Bi4S4ICl3 (Pm)

This crystal was built from BiSCl (Pnma) by replacing 25% of the Cl by I in an ordered pattern.

Method
VASP relaxed the cell in r2SCAN+D3(BJ), with PBE PAW potentials (S, Cl, I, Bi_d), a 450 eV cutoff, Gaussian smearing of 0.02 eV. That geometry also served for the hybrid HSE06@PBE (GPAW).

Computing times, on virtual CPUs of a shared server
Method | k-points | One run
r2SCAN+D3(BJ) (VASP) | 4×7×3 | not given
GLLB-SC (GPAW) | 4×7×3 | 5.5 min on 2 CPUs
HSE06@PBE (GPAW) | 2×4×2 | 4.9 min on 4 CPUs
One run is the wall time to compute the 12-atom cell from scratch, at fixed geometry with those k-points, plus any analysis of its bands, orbitals and charges, which differs between methods.

The HSE06@PBE k-mesh misses a band edge, which was reached by a step of 0.10 eV along the r2SCAN+D3(BJ) bands. Spin-orbit coupling is left out of the properties listed below, though the crystal holds Bi and I. The formation energy's elemental references include the I2 molecule and the S8 molecule. In r2SCAN+D3(BJ), the conduction edge lies off the points of symmetry and was only roughly located, which at times puts the electron mass 10% or more off.

Structure
data_Bi4S4ICl3
_symmetry_space_group_name_H-M 'Pm'
_symmetry_Int_Tables_number 6
_cell_length_a 8.19
_cell_length_b 4.038
_cell_length_c 9.879
_cell_angle_alpha 90
_cell_angle_beta 91.09
_cell_angle_gamma 90
loop_
_atom_site_label
_atom_site_fract_x
_atom_site_fract_y
_atom_site_fract_z
S1 0.1637 0.5 0.9611
S2 0.3344 0 0.4473
S3 0.6727 0.5 0.542
S4 0.8264 0 0.0591
I1 0.0151 0 0.6662
Cl1 0.4844 0.5 0.1858
Cl2 0.5184 0 0.8085
Cl3 0.9883 0.5 0.3165
Bi1 0.1296 0 0.145
Bi2 0.8593 0.5 0.8775
Bi3 0.6318 0 0.3598
Bi4 0.376 0.5 0.6314

Properties
Property | r2SCAN+D3(BJ) | HSE06@PBE
Band gap (eV) | 1.96 | 2.39
Formation energy (eV/atom) | −0.783 | n/a
Volume per atom (Å³) | 27.22 | n/a
Harmonic-mean electron mass (m_e) | 0.460 | n/a

In r2SCAN+D3(BJ) the gap is indirect; the valence edge is mainly S p and I p; the conduction edge is mainly Bi p. GLLB-SC in the program GPAW disagrees on the band gap, giving 3.00 eV.

Experiment
A sample of this composition has been made, with a cell that fits Pnma (Schultz et al., 2014).

Stability
At 0 K, the machine-learned potential SevenNet-0+D3(BJ) finds no imaginary vibration in a supercell of 24 atoms. Its r2SCAN+D3(BJ) energy of mixing from BiSCl and BiSI in the Pnma structure is +10 meV/atom.